Crystal record: BaCaAs2 (P-6m2)

The starting structure is a calculated one from the Open Quantum Materials Database.

Structure relaxed by r2SCAN in the program VASP. Also run on that structure: the hybrid HSE06 (VASP) and RPA@r2SCAN (VASP). Relaxed separately: PBEsol (VASP).

Computing times, on virtual CPUs of a shared AMD EPYC server
Method | k-points | One run
r2SCAN (VASP) | 9×9×6 | not given
r2SCAN (GPAW) | 9×9×6 | 3.2 min on 4 CPUs
PBEsol (VASP) | 9×9×6 | not given
LAK (VASP) | 9×9×6 | not given
OFR2 (VASP) | 9×9×6 | not given
LC-ωPBE (VASP) | 5×5×3 | not given
HSE06 (VASP) | 8×8×6 | not given
RPA@r2SCAN (VASP) | n/a | not given
One run is the wall time to compute the 4-atom cell from scratch, at fixed geometry with those k-points, plus any analysis of its bands, orbitals and charges, which differs between methods. HSE06 (VASP) takes its exact exchange from every second k-point along each axis. The RPA's time for a cell covers about twenty starts of its program, on the primitive cell and several k-meshes, which count as one run.

The RPA's numerical error is about 5 meV per atom in a crystal with a clear gap and 15 in one without, or at times three times that, so it doesn't resolve smaller differences.

{"space_group": "P-6m2 (No. 187)", "abc_angstrom": [4.776, 4.776, 6.398], "angles": [90, 90, 120], "sites": [["Ca", "1d", 0.3333, 0.6667, 0.5], ["As", "2i", 0.6667, 0.3333, 0.3023], ["Ba", "1a", 0, 0, 0]]}

Ba has 6 As at 3.37 Å; Ca has 6 As at 3.03 Å.

At 0 K, r2SCAN finds no imaginary vibration at the zone centre.

Property | Method and value
Band gap (eV) | r2SCAN gives 0.21, HSE06 gives 0.54, PBEsol gives 0.00
Formation energy (eV/atom) | r2SCAN gives −1.299, PBEsol gives −1.080, RPA@r2SCAN gives −1.225
Volume per atom (Å³) | r2SCAN gives 31.60, PBEsol gives 30.44
Bulk modulus (GPa) | PBEsol gives 43
Shear modulus (GPa) | PBEsol gives 24
Debye temperature from elasticity (K) | PBEsol gives 246
Highest TO phonon at Γ (cm⁻¹) | r2SCAN gives 229, PBEsol gives 222

LC-ωPBE typically makes a semiconductor's gap 4.5 eV too wide. The hybrid LC-ωPBE in the program VASP disagrees on the band gap, giving 4.89 eV.